Relaxed structures: ScAu2

In ScAu2, every Sc atom was replaced by Y or Lu. Each began in the structure of ScAu2, and the atoms and the lattice relaxed within its symmetry.

YAu2 (I4/mmm), relaxed in LDA (GPAW):
{"group": "I4/mmm", "cell": {"a": 3.653, "c": 8.86}, "sites": [["Au", "4e", 0, 0, 0.3339], ["Y", "2a", 0, 0, 0]]}

YAu2 (I4/mmm), held on the lattice of ScAu2, relaxed in LDA (GPAW):
{"group": "I4/mmm", "cell": {"a": 3.483, "c": 8.632}, "sites": [["Au", "4e", 0, 0, 0.3326], ["Y", "2a", 0, 0, 0]]}
